Relaxed structures: MnFe3Co

The outermost plane of Mn on both faces of a (010) film of MnFe3Co was replaced by Ni, Pd or Pt. The film has 20 atoms in its cell. They relaxed, at the in-plane lattice that an earlier step gave it.

A (010) film of MnFe3Co, about 8 Å thick (on the ordered crystal's own axes), spin-polarized, relaxed in PBEsol:
20
Lattice="11.418 0.002 0 -0.1619 2.4007 0 0 0 18.92" pbc="T T F"
Fe 3.397 0.215 6.534
Fe 10.244 0.718 6.53
Mn 5.624 1.216 6.477
Fe 7.863 2.17 6.521
Co 1.02 1.685 6.587
Mn 11.413 0.007 8.491
Co 6.82 0.472 8.454
Fe 2.21 0.966 8.485
Fe 9.043 1.433 8.471
Fe 4.437 1.931 8.471
Fe 3.415 0.232 10.449
Fe 10.227 0.732 10.449
Mn 5.623 1.206 10.429
Fe 7.838 2.167 10.435
Co 1.03 1.672 10.466
Co 6.81 0.486 12.333
Mn 11.414 0.017 12.443
Fe 2.235 0.969 12.399
Fe 9.025 1.417 12.386
Fe 4.454 1.917 12.39

A (010) film of MnFe3Co, about 8 Å thick (on the ordered crystal's own axes), spin-polarized, relaxed in r2SCAN (doubtful):
20
Lattice="11.418 0.002 0 -0.1619 2.4007 0 0 0 18.92" pbc="T T F"
Mn 5.638 1.13 6.133
Fe 3.303 0.231 6.361
Fe 10.27 0.758 6.389
Fe 7.896 2.23 6.352
Co 1.028 1.649 6.541
Co 6.821 0.454 8.321
Fe 4.429 1.981 8.324
Fe 9.028 1.386 8.41
Fe 2.232 1.024 8.494
Mn -0.157 2.369 8.53
Mn 5.633 1.17 10.39
Fe 7.861 2.225 10.426
Fe 3.4 0.185 10.51
Fe 10.219 0.781 10.596
Co 1.032 1.653 10.599
Co 6.818 0.45 12.379
Fe 4.48 1.958 12.531
Fe 2.268 1.029 12.568
Fe 8.931 1.432 12.559
Mn -0.151 2.33 12.787

A (010) film of MnFe3Co, about 8 Å thick (on the ordered crystal's own axes), with Ni for the outermost Mn, spin-polarized, relaxed in PBEsol:
20
Lattice="11.418 0.002 0 -0.1619 2.4007 0 0 0 18.9649" pbc="T T F"
Fe 3.446 0.168 6.526
Fe 10.223 0.742 6.518
Fe 7.792 2.232 6.523
Ni 5.611 1.206 6.589
Co 1.049 1.668 6.585
Mn 11.414 0.009 8.471
Co 6.83 0.457 8.516
Fe 2.231 0.945 8.487
Fe 9.031 1.456 8.457
Fe 4.442 1.931 8.519
Fe 10.232 0.731 10.446
Co 1.04 1.657 10.449
Fe 3.403 0.255 10.508
Mn 5.624 1.209 10.494
Fe 7.859 2.146 10.478
Ni 11.401 0.006 12.375
Co 6.839 0.469 12.379
Fe 2.164 1.03 12.442
Fe 9.074 1.369 12.439
Fe 4.433 1.942 12.447

A (010) film of MnFe3Co, about 8 Å thick (on the ordered crystal's own axes), with Ni for the outermost Mn, spin-polarized, relaxed in r2SCAN:
20
Lattice="11.418 0.002 0 -0.1619 2.4007 0 0 0 18.9649" pbc="T T F"
Fe 3.437 0.183 6.363
Fe 10.188 0.808 6.351
Fe 7.774 2.233 6.397
Ni 5.601 1.224 6.531
Co 1.086 1.595 6.462
Fe 9.014 1.398 8.407
Mn -0.143 2.354 8.423
Co 6.834 0.457 8.461
Fe 2.26 0.998 8.45
Fe 4.439 1.964 8.458
Fe 10.229 0.764 10.507
Mn 5.647 1.154 10.542
Co 1.044 1.656 10.504
Fe 7.888 2.2 10.515
Fe 3.386 0.196 10.558
Ni 11.391 0.025 12.433
Co 6.876 0.396 12.503
Fe 2.146 1.031 12.568
Fe 9.065 1.385 12.602
Fe 4.398 2.007 12.614

A (010) film of MnFe3Co, about 8 Å thick (on the ordered crystal's own axes), with Pd for the outermost Mn, spin-polarized, relaxed in PBEsol:
20
Lattice="11.418 0.002 0 -0.1619 2.4007 0 0 0 18.9649" pbc="T T F"
Pd 5.636 1.097 6.307
Fe 3.315 0.165 6.479
Fe 7.895 2.207 6.546
Fe 10.232 0.749 6.552
Co 0.988 1.689 6.602
Fe 4.454 1.934 8.432
Mn 11.413 0.032 8.526
Co 6.855 0.507 8.499
Fe 2.221 0.968 8.484
Fe 9.061 1.465 8.512
Mn 5.623 1.232 10.439
Fe 3.433 0.264 10.453
Fe 10.244 0.735 10.533
Co 1.065 1.707 10.465
Fe 7.849 2.17 10.481
Co 6.778 0.49 12.363
Fe 2.267 1.006 12.419
Fe 4.442 1.948 12.413
Fe 8.943 1.366 12.486
Pd -0.154 2.296 12.658

A (010) film of MnFe3Co, about 8 Å thick (on the ordered crystal's own axes), with Pd for the outermost Mn, spin-polarized, relaxed in r2SCAN:
20
Lattice="11.418 0.002 0 -0.1619 2.4007 0 0 0 18.9649" pbc="T T F"
Pd 5.604 1.132 6.219
Fe 3.304 0.15 6.301
Fe 10.213 0.8 6.396
Fe 7.873 2.227 6.391
Co 1.033 1.61 6.494
Co 6.859 0.499 8.418
Fe 9.036 1.413 8.446
Fe 4.445 1.971 8.372
Fe 2.263 1.021 8.456
Mn -0.14 2.39 8.499
Fe 3.408 0.211 10.519
Mn 5.65 1.191 10.466
Co 1.07 1.698 10.547
Fe 7.891 2.222 10.509
Fe 10.235 0.772 10.593
Co 6.823 0.41 12.471
Fe 2.245 1.025 12.574
Fe 4.423 1.999 12.568
Fe 8.932 1.352 12.664
Pd 11.232 2.334 12.746

A (010) film of MnFe3Co, about 8 Å thick (on the ordered crystal's own axes), with Pt for the outermost Mn, spin-polarized, relaxed in PBEsol:
20
Lattice="11.418 0.002 0 -0.1619 2.4007 0 0 0 18.9649" pbc="T T F"
Pt 5.636 1.092 6.358
Fe 3.344 0.089 6.457
Fe 10.215 0.767 6.537
Fe 7.865 2.262 6.545
Co 0.996 1.671 6.575
Mn 11.413 0.039 8.486
Co 6.861 0.515 8.546
Fe 2.23 0.954 8.459
Fe 9.056 1.484 8.504
Fe 4.454 1.942 8.465
Co 1.071 1.715 10.418
Fe 3.428 0.282 10.46
Fe 10.244 0.743 10.499
Mn 5.623 1.238 10.479
Fe 7.858 2.155 10.505
Co 6.786 0.472 12.39
Fe 2.237 1.061 12.42
Fe 4.425 1.967 12.428
Fe 8.972 1.29 12.508
Pt -0.154 2.291 12.607

A (010) film of MnFe3Co, about 8 Å thick (on the ordered crystal's own axes), with Pt for the outermost Mn, spin-polarized, relaxed in r2SCAN:
20
Lattice="11.418 0.002 0 -0.1619 2.4007 0 0 0 18.9649" pbc="T T F"
Fe 3.318 0.119 6.283
Pt 5.599 1.151 6.271
Fe 10.209 0.812 6.374
Fe 7.864 2.26 6.363
Co 1.038 1.59 6.47
Co 6.867 0.489 8.441
Fe 2.263 1.013 8.444
Fe 9.034 1.416 8.431
Fe 4.435 1.979 8.406
Mn -0.138 2.383 8.47
Fe 3.406 0.215 10.534
Mn 5.652 1.183 10.495
Co 1.078 1.688 10.523
Fe 7.891 2.214 10.52
Fe 10.225 0.78 10.559
Co 6.828 0.391 12.494
Fe 2.236 1.059 12.601
Fe 4.419 2.011 12.591
Fe 8.946 1.321 12.682
Pt 11.227 2.353 12.694
